Relaxed structures: MgSiO3

In MgSiO3, every Si atom was replaced by Ti or Ge. Each began in the structure of MgSiO3, and the atoms and the lattice relaxed within its symmetry.

MgSiO3 (Pnma), relaxed in r2SCAN (VASP):
{"group": "Pnma", "cell": {"a": 4.932, "b": 6.897, "c": 4.769}, "sites": [["Mg", "4c", 0.0582, 0.25, 0.4844], ["O", "4c", 0.0347, 0.75, 0.1044], ["O", "8d", 0.2014, 0.5539, 0.6963], ["Si", "4a", 0, 0, 0]]}

MgSiO3 (Pnma), relaxed in SG4 (VASP):
{"group": "Pnma", "cell": {"a": 4.938, "b": 6.907, "c": 4.782}, "sites": [["Mg", "4c", 0.0573, 0.25, 0.485], ["O", "4c", 0.0343, 0.75, 0.1035], ["O", "8d", 0.201, 0.5534, 0.6959], ["Si", "4a", 0, 0, 0]]}

MgTiO3 (Pnma), unstable to distortion according to a learned potential, relaxed in r2SCAN (VASP):
{"group": "Pnma", "cell": {"a": 5.272, "b": 7.407, "c": 5.04}, "sites": [["Mg", "4c", 0.0586, 0.25, 0.4874], ["O", "4c", 0.0576, 0.75, 0.1268], ["O", "8d", 0.1884, 0.567, 0.6833], ["Ti", "4a", 0, 0, 0]]}

MgTiO3 (Pnma), unstable to distortion according to a learned potential, relaxed in PBEsol (VASP):
{"group": "Pnma", "cell": {"a": 5.271, "b": 7.385, "c": 5.033}, "sites": [["Mg", "4c", 0.0599, 0.25, 0.4867], ["O", "4c", 0.0551, 0.75, 0.1252], ["O", "8d", 0.1889, 0.5663, 0.6838], ["Ti", "4a", 0, 0, 0]]}

MgTiO3 (Pnma), unstable to distortion according to a learned potential, relaxed in SG4 (VASP):
{"group": "Pnma", "cell": {"a": 5.271, "b": 7.382, "c": 5.029}, "sites": [["Mg", "4c", 0.0602, 0.25, 0.4864], ["O", "4c", 0.0551, 0.75, 0.1254], ["O", "8d", 0.1889, 0.5663, 0.6837], ["Ti", "4a", 0, 0, 0]]}

MgGeO3 (Pnma), relaxed in r2SCAN (VASP):
{"group": "Pnma", "cell": {"a": 5.131, "b": 7.233, "c": 4.943}, "sites": [["Ge", "4a", 0, 0, 0], ["Mg", "4c", 0.0601, 0.25, 0.484], ["O", "4c", 0.0532, 0.75, 0.1225], ["O", "8d", 0.1942, 0.5641, 0.6881]]}

MgGeO3 (Pnma), relaxed in SG4 (VASP):
{"group": "Pnma", "cell": {"a": 5.14, "b": 7.243, "c": 4.957}, "sites": [["Ge", "4a", 0, 0, 0], ["Mg", "4c", 0.06, 0.25, 0.4842], ["O", "4c", 0.0538, 0.75, 0.1225], ["O", "8d", 0.194, 0.5641, 0.6878]]}

MgGeO3 (Pnma), held on the lattice of MgSiO3, relaxed in r2SCAN (VASP):
{"group": "Pnma", "cell": {"a": 4.932, "b": 6.897, "c": 4.769}, "sites": [["Ge", "4a", 0, 0, 0], ["Mg", "4c", 0.068, 0.25, 0.4817], ["O", "4c", 0.053, 0.75, 0.1293], ["O", "8d", 0.1899, 0.5658, 0.6833]]}

MgGeO3 (Pnma), held on the lattice of MgSiO3, relaxed in PBEsol (VASP):
{"group": "Pnma", "cell": {"a": 4.944, "b": 6.917, "c": 4.789}, "sites": [["Ge", "4a", 0, 0, 0], ["Mg", "4c", 0.0674, 0.25, 0.4821], ["O", "4c", 0.0537, 0.75, 0.1292], ["O", "8d", 0.1898, 0.5656, 0.6831]]}

MgGeO3 (Pnma), held on the lattice of MgSiO3, relaxed in SG4 (VASP):
{"group": "Pnma", "cell": {"a": 4.938, "b": 6.907, "c": 4.782}, "sites": [["Ge", "4a", 0, 0, 0], ["Mg", "4c", 0.0677, 0.25, 0.4819], ["O", "4c", 0.0535, 0.75, 0.1293], ["O", "8d", 0.1897, 0.5656, 0.6829]]}
